Orthorhombic In2TeN from first principles

This crystal was modelled from In2TeS (Fmmm; itself made from InTe by substitution) by rearranging the S and Te atoms into a pattern of space group Ama2, then replacing S by N.

Method
LDA: plane-wave DFT (VASP), gave the structure

Computing times, on virtual CPUs of a shared server
Method | k-points | One run
LDA (VASP) | 5×4×4 | 3.4 min on 6 CPUs
One run is the wall time to compute the 16-atom cell from scratch, at fixed geometry with those k-points, plus any analysis of its bands, orbitals and charges, which differs between methods.

An atom moved by 1.5 Å as the cell relaxed, so its bonds may not be those that it was built with. A machine-learned potential finds that this structure, once disturbed, distorts and gains at least 167 meV per atom. Spin-orbit coupling is left out of the properties listed below, though the crystal holds Te. In LDA, the valence edge lies off the points of symmetry and was only roughly located, which at times puts the hole mass 10% or more off.

Structure
The crystal is orthorhombic (Ama2). Its primitive cell in fractional coordinates:
a, b, c = 6.119, 8.17, 8.17 Å; α, β, γ = 88.89°, 90°, 90°
N 0.5 0.2312 0.0014
N 0 0.5014 0.7312
N 0.5 0.3885 0.6613
N 0 0.1613 0.8885
Te 0.5 0.7998 0.8493
Te 0 0.3493 0.2998
Te 0 0.8708 0.256
Te 0.5 0.756 0.3708
In 0.25 0.0638 0.5638
In 0.75 0.3565 0.8565
In 0.75 0.0638 0.5638
In 0.25 0.3565 0.8565
In 0.2552 0.0293 0.0213
In 0.7552 0.5213 0.5293
In 0.7448 0.0293 0.0213
In 0.2448 0.5213 0.5293

Properties
Property | LDA
Band gap (eV) | 0.34
Formation energy (eV/atom) | 0.244
Volume per atom (Å³) | 25.52
Harmonic-mean electron mass (m_e) | 0.416
Harmonic-mean hole mass (m_e) | 0.62

In LDA the gap is indirect. The machine-learned potential MACE-MPA-0 has no result, as it relaxes the crystal to another structure.

Stability
In LDA it is unstable against its elements.